Relaxed structures: GaBPAs

Biaxial strain was applied to GaBPAs in the (0001) plane. Positive strain is tensile. Indices refer to the conventional cell of the ordered crystal (R3m). The atoms and the rest of the lattice relaxed, so that the only stress is the imposed one.

GaBPAs (R3m), relaxed in HSE06 (VASP):
{"group": "R3m", "cell": {"a": 3.61, "c": 17.929}, "sites": [["As", "3a", 0, 0, 0.3659], ["B", "3a", 0, 0, 0.9956], ["Ga", "3a", 0, 0, 0.502], ["P", "3a", 0, 0, 0.8865]]}

GaBPAs (R3m), relaxed in BEEF-vdW (VASP):
{"group": "R3m", "cell": {"a": 3.657, "c": 18.126}, "sites": [["As", "3a", 0, 0, 0.3658], ["B", "3a", 0, 0, 0.995], ["Ga", "3a", 0, 0, 0.5025], ["P", "3a", 0, 0, 0.8868]]}

GaBPAs (R3m), relaxed in LDA (GPAW):
{"group": "R3m", "cell": {"a": 3.591, "c": 17.85}, "sites": [["As", "3a", 0, 0, 0.6344], ["B", "3a", 0, 0, 0.0042], ["Ga", "3a", 0, 0, 0.4986], ["P", "3a", 0, 0, 0.1127]]}

GaBPAs (R3m), relaxed in optB88-vdW (SIESTA):
{"group": "R3m", "cell": {"a": 3.681, "c": 18.192}, "sites": [["As", "3a", 0, 0, 0.6339], ["B", "3a", 0, 0, 0.0048], ["Ga", "3a", 0, 0, 0.4976], ["P", "3a", 0, 0, 0.1138]]}

GaBPAs (R3m), -1.2% biaxial strain in the (0001) plane, relaxed in HSE06 (VASP):
{"group": "R3m", "cell": {"a": 3.567, "c": 17.998}, "sites": [["As", "3a", 0, 0, 0.3659], ["B", "3a", 0, 0, 0.9956], ["Ga", "3a", 0, 0, 0.5014], ["P", "3a", 0, 0, 0.887]]}

GaBPAs (R3m), -1.2% biaxial strain in the (0001) plane, relaxed in PBEsol (Quantum ESPRESSO):
{"group": "R3m", "cell": {"a": 3.56, "c": 17.975}, "sites": [["As", "3a", 0, 0, 0.634], ["B", "3a", 0, 0, 0.0044], ["Ga", "3a", 0, 0, 0.4987], ["P", "3a", 0, 0, 0.1129]]}

GaBPAs (R3m), -1.2% biaxial strain in the (0001) plane, relaxed in r2SCAN (VASP):
{"group": "R3m", "cell": {"a": 3.575, "c": 17.992}, "sites": [["As", "3a", 0, 0, 0.6337], ["B", "3a", 0, 0, 0.0046], ["Ga", "3a", 0, 0, 0.4984], ["P", "3a", 0, 0, 0.1133]]}

GaBPAs (R3m), -1.2% biaxial strain in the (0001) plane, relaxed in BEEF-vdW (VASP):
{"group": "R3m", "cell": {"a": 3.613, "c": 18.194}, "sites": [["As", "3a", 0, 0, 0.3658], ["B", "3a", 0, 0, 0.995], ["Ga", "3a", 0, 0, 0.5019], ["P", "3a", 0, 0, 0.8872]]}

GaBPAs (R3m), -1.2% biaxial strain in the (0001) plane, relaxed in optB88-vdW (SIESTA):
{"group": "R3m", "cell": {"a": 3.636, "c": 18.261}, "sites": [["As", "3a", 0, 0, 0.3662], ["B", "3a", 0, 0, 0.9953], ["Ga", "3a", 0, 0, 0.5018], ["P", "3a", 0, 0, 0.8867]]}

GaBPAs (R3m), +1.2% biaxial strain in the (0001) plane, relaxed in HSE06 (VASP):
{"group": "R3m", "cell": {"a": 3.654, "c": 17.859}, "sites": [["As", "3a", 0, 0, 0.3658], ["B", "3a", 0, 0, 0.9956], ["Ga", "3a", 0, 0, 0.5026], ["P", "3a", 0, 0, 0.8861]]}

GaBPAs (R3m), +1.2% biaxial strain in the (0001) plane, relaxed in PBEsol (Quantum ESPRESSO):
{"group": "R3m", "cell": {"a": 3.647, "c": 17.821}, "sites": [["As", "3a", 0, 0, 0.6343], ["B", "3a", 0, 0, 0.0044], ["Ga", "3a", 0, 0, 0.4975], ["P", "3a", 0, 0, 0.1139]]}

GaBPAs (R3m), +1.2% biaxial strain in the (0001) plane, relaxed in r2SCAN (VASP):
{"group": "R3m", "cell": {"a": 3.662, "c": 17.853}, "sites": [["As", "3a", 0, 0, 0.3661], ["B", "3a", 0, 0, 0.9954], ["Ga", "3a", 0, 0, 0.5027], ["P", "3a", 0, 0, 0.8858]]}

GaBPAs (R3m), +1.2% biaxial strain in the (0001) plane, relaxed in BEEF-vdW (VASP):
{"group": "R3m", "cell": {"a": 3.701, "c": 18.06}, "sites": [["As", "3a", 0, 0, 0.6343], ["B", "3a", 0, 0, 0.005], ["Ga", "3a", 0, 0, 0.497], ["P", "3a", 0, 0, 0.1137]]}

GaBPAs (R3m), +1.2% biaxial strain in the (0001) plane, relaxed in optB88-vdW (SIESTA):
{"group": "R3m", "cell": {"a": 3.725, "c": 18.123}, "sites": [["As", "3a", 0, 0, 0.634], ["B", "3a", 0, 0, 0.0047], ["Ga", "3a", 0, 0, 0.4971], ["P", "3a", 0, 0, 0.1142]]}

GaBPAs (R3m), +2.4% biaxial strain in the (0001) plane, relaxed in HSE06 (VASP):
{"group": "R3m", "cell": {"a": 3.697, "c": 17.793}, "sites": [["As", "3a", 0, 0, 0.3657], ["B", "3a", 0, 0, 0.9955], ["Ga", "3a", 0, 0, 0.5031], ["P", "3a", 0, 0, 0.8856]]}

GaBPAs (R3m), +2.4% biaxial strain in the (0001) plane, relaxed in PBEsol (Quantum ESPRESSO):
{"group": "R3m", "cell": {"a": 3.69, "c": 17.748}, "sites": [["As", "3a", 0, 0, 0.6344], ["B", "3a", 0, 0, 0.0044], ["Ga", "3a", 0, 0, 0.4969], ["P", "3a", 0, 0, 0.1143]]}

GaBPAs (R3m), +2.4% biaxial strain in the (0001) plane, relaxed in r2SCAN (VASP):
{"group": "R3m", "cell": {"a": 3.705, "c": 17.789}, "sites": [["As", "3a", 0, 0, 0.634], ["B", "3a", 0, 0, 0.0047], ["Ga", "3a", 0, 0, 0.4967], ["P", "3a", 0, 0, 0.1146]]}

GaBPAs (R3m), +2.4% biaxial strain in the (0001) plane, relaxed in BEEF-vdW (VASP):
{"group": "R3m", "cell": {"a": 3.745, "c": 17.996}, "sites": [["As", "3a", 0, 0, 0.3656], ["B", "3a", 0, 0, 0.9949], ["Ga", "3a", 0, 0, 0.5036], ["P", "3a", 0, 0, 0.8859]]}

GaBPAs (R3m), +2.4% biaxial strain in the (0001) plane, relaxed in LDA (GPAW):
{"group": "R3m", "cell": {"a": 3.677, "c": 17.69}, "sites": [["As", "3a", 0, 0, 0.3654], ["B", "3a", 0, 0, 0.9958], ["Ga", "3a", 0, 0, 0.5026], ["P", "3a", 0, 0, 0.8862]]}

GaBPAs (R3m), +2.4% biaxial strain in the (0001) plane, relaxed in optB88-vdW (SIESTA):
{"group": "R3m", "cell": {"a": 3.769, "c": 18.057}, "sites": [["As", "3a", 0, 0, 0.3659], ["B", "3a", 0, 0, 0.9952], ["Ga", "3a", 0, 0, 0.5034], ["P", "3a", 0, 0, 0.8854]]}

GaBPAs (R3m), +2.4% biaxial strain in the (0001) plane, other dimensions held, relaxed in HSE06 (VASP):
{"group": "R3m", "cell": {"a": 3.697, "c": 17.927}, "sites": [["As", "3a", 0, 0, 0.3658], ["B", "3a", 0, 0, 0.9953], ["Ga", "3a", 0, 0, 0.5031], ["P", "3a", 0, 0, 0.8858]]}

GaBPAs (R3m), +2.4% biaxial strain in the (0001) plane, other dimensions held, relaxed in PBEsol (Quantum ESPRESSO):
{"group": "R3m", "cell": {"a": 3.69, "c": 17.897}, "sites": [["As", "3a", 0, 0, 0.6343], ["B", "3a", 0, 0, 0.0046], ["Ga", "3a", 0, 0, 0.497], ["P", "3a", 0, 0, 0.1141]]}

GaBPAs (R3m), +2.4% biaxial strain in the (0001) plane, other dimensions held, relaxed in r2SCAN (VASP):
{"group": "R3m", "cell": {"a": 3.705, "c": 17.922}, "sites": [["As", "3a", 0, 0, 0.6339], ["B", "3a", 0, 0, 0.0048], ["Ga", "3a", 0, 0, 0.4968], ["P", "3a", 0, 0, 0.1144]]}

GaBPAs (R3m), +2.4% biaxial strain in the (0001) plane, other dimensions held, relaxed in BEEF-vdW (VASP):
{"group": "R3m", "cell": {"a": 3.745, "c": 18.127}, "sites": [["As", "3a", 0, 0, 0.3656], ["B", "3a", 0, 0, 0.9947], ["Ga", "3a", 0, 0, 0.5035], ["P", "3a", 0, 0, 0.8862]]}

GaBPAs (R3m), +2.4% biaxial strain in the (0001) plane, other dimensions held, relaxed in optB88-vdW (SIESTA):
{"group": "R3m", "cell": {"a": 3.769, "c": 18.192}, "sites": [["As", "3a", 0, 0, 0.366], ["B", "3a", 0, 0, 0.995], ["Ga", "3a", 0, 0, 0.5033], ["P", "3a", 0, 0, 0.8856]]}
